Relaxed structures: SrCu2BiF8

In SrCu2BiF8, every Bi atom was replaced by P, As or Sb. Each began in the structure of SrCu2BiF8, and the atoms and the lattice relaxed within its symmetry.

SrCu2PF8 (P-1), unstable to distortion according to a learned potential, relaxed in PBEsol (GPAW):
{"group": "P-1", "cell": {"a": 4.991, "b": 5.0, "c": 6.963, "alpha": 83.69, "beta": 83.82, "gamma": 85.52}, "sites": [["Cu", "2i", 0.4748, 0.4751, 0.2465], ["F", "2i", 0.193, 0.7984, 0.2998], ["F", "2i", 0.2003, 0.8056, 0.7011], ["F", "2i", 0.2564, 0.2543, 0.4507], ["F", "2i", 0.3249, 0.322, 0.9716], ["P", "1b", 0, 0, 0.5], ["Sr", "1a", 0, 0, 0]]}

SrCu2AsF8 (P-1), spin-polarized, unstable to distortion according to a learned potential, relaxed in PBEsol (GPAW):
{"group": "P-1", "cell": {"a": 4.403, "b": 5.181, "c": 7.367, "alpha": 81.84, "beta": 88.62, "gamma": 86.91}, "sites": [["As", "1b", 0, 0, 0.5], ["Cu", "2i", 0.4803, 0.4934, 0.2576], ["F", "2i", 0.1469, 0.7606, 0.7378], ["F", "2i", 0.1479, 0.7689, 0.3061], ["F", "2i", 0.349, 0.2479, 0.4698], ["F", "2i", 0.434, 0.2654, 0.9604], ["Sr", "1a", 0, 0, 0]]}

SrCu2SbF8 (P-1), spin-polarized, unstable to distortion according to a learned potential, relaxed in PBEsol (GPAW):
{"group": "P-1", "cell": {"a": 4.025, "b": 5.383, "c": 7.922, "alpha": 81.31, "beta": 88.54, "gamma": 82.12}, "sites": [["Cu", "2i", 0.4963, 0.499, 0.2543], ["F", "2i", 0.0787, 0.747, 0.7579], ["F", "2i", 0.0878, 0.7453, 0.3003], ["F", "2i", 0.4376, 0.2434, 0.4609], ["F", "2i", 0.448, 0.2633, 0.9518], ["Sb", "1b", 0, 0, 0.5], ["Sr", "1a", 0, 0, 0]]}
